Computed properties of Na2LaO6I (R-3)

The starting structure is a calculated one from the Alexandria database (agm004951646).

Method
r2SCAN: meta-GGA DFT (our DFT code), gave the structure
HSE06: hybrid DFT (Quantum ESPRESSO), at the r2SCAN geometry
PBEsol: plane-wave DFT (our DFT code), relaxed for itself

Computing times, on virtual CPUs of a shared AMD EPYC server
Method | k-points | One run
r2SCAN (our DFT code) | 6×6×6 | 36 s on 1 CPU
PBEsol (our DFT code) | 6×6×6 | 21 s on 1 CPU
r2SCAN+rVV10 (our DFT code) | 6×6×6 | 32 s on 2 CPUs
TASK (VASP) | 6×6×6 | not given
HSE06 (Quantum ESPRESSO) | 3×3×3 | not given
DD-PBE0 (VASP) | 3×3×3 | not given
HSE06+BSE (VASP) | 5×5×5 | not given
One run is the wall time to compute the 10-atom cell from scratch, at fixed geometry with those k-points, plus any analysis of its bands, orbitals and charges, which differs between methods. One run of DD-PBE0 (VASP) leaves out the run for its permittivity. The time of a method with +BSE in its name includes its semilocal bands and screening, but not the run whose gap it borrows.

The HSE06 k-mesh misses a band edge, which was reached by a step of 0.38 eV along the r2SCAN bands. Spin-orbit coupling is left out of the properties listed below, though the crystal holds I. The formation energy's elemental references include the I2 molecule.

Structure
{"space_group": "R-3 (No. 148, hexagonal axes)", "abc_angstrom": [5.829, 5.829, 14.101], "angles": [90, 90, 120], "sites": [["O", "18f", 0.0525, 0.4268, 0.2443], ["Na", "6c", 0, 0, 0.269], ["I", "3b", 0, 0, 0.5], ["La", "3a", 0, 0, 0]]}

Properties
Property | Method and value
Band gap (eV) | r2SCAN gives 3.44, HSE06 gives 4.40, PBEsol gives 2.62
Formation energy (eV/atom) | r2SCAN gives −1.812, PBEsol gives −1.729
Volume per atom (Å³) | r2SCAN gives 13.83, PBEsol gives 13.83
Mean static permittivity | r2SCAN gives 15.2, PBEsol gives 17.3
Bulk modulus (GPa) | PBEsol gives 93
Harmonic-mean electron mass (m_e) | r2SCAN gives 0.803, PBEsol gives 0.771

In r2SCAN the gap is indirect; the valence edge is mainly O p; the conduction edge is mainly O p and I s. The hybrid DD-PBE0 in the program VASP disagrees on the band gap, giving 5.77 eV.

Stability
At 0 K, r2SCAN finds no imaginary vibration at the zone centre.